Relaxed structures: Rh3Ni2

Films of Rh3Ni2 with (100) faces were cut to different thicknesses. Each has the bulk's composition, and bare surfaces. Indices refer to the conventional cell of the ordered crystal (C2/m). On the cubic axes of the simpler crystal in which Ni and Rh aren't told apart, (100) is of the type {211}. The in-plane lattice was held at the bulk's, and all atoms relaxed.

The (100) surface of Rh3Ni2 (C2/m), 3.8 Å film, spin-polarized, relaxed in PBE (VASP):
5
Lattice="6.4394 0 0 0 2.6711 0 0 0 16.0285" pbc="T T F"
Ni 3.198 1.336 6.633
Rh 1.107 0 7.282
Rh 5.391 1.336 8.014
Rh 3.236 0 8.746
Ni 1.145 1.336 9.396

The (100) surface of Rh3Ni2 (C2/m), 7.5 Å film, spin-polarized, relaxed in PBE (VASP):
10
Lattice="6.4394 0 0 0 2.6711 0 0 0 19.7818" pbc="T T F"
Ni 3.166 1.336 6.644
Rh 1.093 0 7.353
Rh 5.386 1.336 7.952
Rh 3.237 0 8.771
Ni 1.063 1.336 9.585
Ni 5.451 0 10.197
Rh 3.276 1.336 11.011
Rh 1.128 0 11.83
Rh 5.42 1.336 12.429
Ni 3.348 0 13.137

The (100) surface of Rh3Ni2 (C2/m), 11.3 Å film, spin-polarized, relaxed in PBE (VASP):
15
Lattice="6.4394 0 0 0 2.6711 0 0 0 23.5351" pbc="T T F"
Ni 3.176 1.336 6.665
Rh 1.094 0 7.334
Rh 5.388 1.336 7.956
Rh 3.232 0 8.785
Ni 1.06 1.336 9.549
Ni 5.433 0 10.215
Rh 3.283 1.336 11.041
Rh 1.123 0 11.768
Rh 5.402 1.336 12.494
Ni 3.252 0 13.32
Ni 1.185 1.336 13.986
Rh 5.453 0 14.75
Rh 3.297 1.336 15.579
Rh 1.151 0 16.201
Ni 5.509 1.336 16.87
